Computed properties of VAlSb (P3112)

This crystal was derived from VAlBi (P3112; itself made from NbSi2 by substitution) by replacing Bi by Sb.

Method
VASP relaxed the cell in PBE, with PBE PAW potentials (Al, V_sv, Sb), a 500 eV cutoff, Gaussian smearing of 0.1 eV. That geometry also served for TPSS (VASP) and AM05 (Quantum ESPRESSO). A copy was also relaxed with the machine-learned potential PET-OMat-S.

Computing times, on virtual CPUs of a shared server
Method | k-points | One run
PBE (VASP) | 7×7×4 | not given
AM05 (Quantum ESPRESSO) | 7×7×4 | 4.8 min on 6 CPUs
TPSS (VASP) | 7×7×4 | not given
PET-OMat-S | n/a | under 1 s on 1 CPU
One run is the wall time to compute the 9-atom cell from scratch, at fixed geometry with those k-points, plus any analysis of its bands, orbitals and charges, which differs between methods.

The density of states is a broadened average over interpolated bands, and can be 20% or more from the value at the Fermi level itself. The spins were started parallel, and another order may lie lower.

Properties
Property | Method and value
Formation energy (eV/atom) | PBE gives −0.087, PET-OMat-S gives −0.067
Spin moment per atom (μB) | PBE gives 0.15, TPSS gives 0.19, AM05 gives 0.05
Volume per atom (Å³) | PBE gives 17.11, PET-OMat-S gives 16.98
Bulk modulus (GPa) | PET-OMat-S gives 127
Density of states within 0.4 eV of E_F (states/eV per atom) | PBE gives 0.60, TPSS gives 0.55, AM05 gives 0.65

It has no band gap in PBE, and the states at the Fermi level are mainly V d.

Stability
At 0 K, PET-OMat-S finds no imaginary vibration in a supercell of 72 atoms.

Structure
The crystal is trigonal (P3112). Its primitive cell in POSCAR format:
VAlSb
1.0
5.0202 0 0
-2.5101 4.3476 0
0 0 7.0565
Al V Sb
3 3 3
Direct
0.8237 0.6473 0.6667
0.8237 0.1763 0.3333
0.3527 0.1763 0
0.4979 0.5021 0.3333
0.4979 0.9957 0.6667
0.0043 0.5021 0
0.6777 0.8389 0
0.1611 0.3223 0.6667
0.1611 0.8389 0.3333